Crystal record: TlZnInI2Br4 (C2)

This crystal was derived from TlCdInBr6 (P312) by replacing 33.3% of the Br by I in an ordered pattern, then replacing Cd by Zn.

How was it computed?
Structure relaxed by r2SCAN in our DFT code. Relaxed separately: the hybrid HSE06 (VASP) and PBEsol (our DFT code).

Computing times, on virtual CPUs of a shared AMD EPYC server
Method | k-points | One run
r2SCAN (our DFT code) | 4×4×3 | 70 s on 1 CPU
PBEsol (our DFT code) | 4×4×3 | 35 s on 1 CPU
TM (VASP) | 4×4×3 | not given
r2SCAN+D3(BJ)-ATM (our DFT code) | 4×4×3 | 35 s on 1 CPU
DD-PBE0+SOC (our DFT code) | 2×2×2 | 1.8 min on 2 CPUs
HSE06 (VASP) | 3×3×2 | not given
One run is the wall time to compute the 9-atom cell from scratch, at fixed geometry with those k-points, plus any analysis of its bands, orbitals and charges, which differs between methods. One run of DD-PBE0+SOC (our DFT code) leaves out the run for its permittivity. Semilocal runs correct the energies, forces and stresses of HSE06 (VASP) for a coarse k-mesh, and a single run's time leaves them out.

Spin-orbit coupling is left out of the properties listed below, though the crystal holds I and Tl. The formation energy's elemental references include the Br2 molecule and the I2 molecule. The HSE06 k-mesh is coarse, which can put its gap about 0.05 eV off.

Where are the atoms?
The crystal is monoclinic (C2). Its primitive cell in extended XYZ format, in Å:
9
Lattice="7.1204 0 0.2361 -3.5602 6.0245 -0.1181 0.2305 0 7.4657" pbc="T T T"
Br 2.682 0.015 5.32
Br 2.255 3.9 5.254
Br -2.024 3.9 2.212
Br 4.669 0.015 2.382
I 5.909 2.248 5.696
I 1.442 2.248 2.006
Zn 0.115 4.092 3.733
In 3.675 2.06 3.851
Tl 3.56 5.62 0.118

What does the calculation predict?
Property | Method and value
Band gap (eV) | r2SCAN gives 2.49, HSE06 gives 3.14, PBEsol gives 1.92
Formation energy (eV/atom) | r2SCAN gives −0.998, HSE06 gives −0.904, PBEsol gives −0.861
Volume per atom (Å³) | r2SCAN gives 35.55, HSE06 gives 36.45, PBEsol gives 34.13
Bulk modulus (GPa) | PBEsol gives 18

In r2SCAN the gap is nearly direct; the valence edge is mainly Br p and I p; the conduction edge is mainly In s and Br p.

What is known of its stability?
At 0 K, r2SCAN finds no imaginary vibration at the zone centre, though the machine-learned potential PET-OMAD-S+D3(BJ) finds a vibration that is very soft or unstable.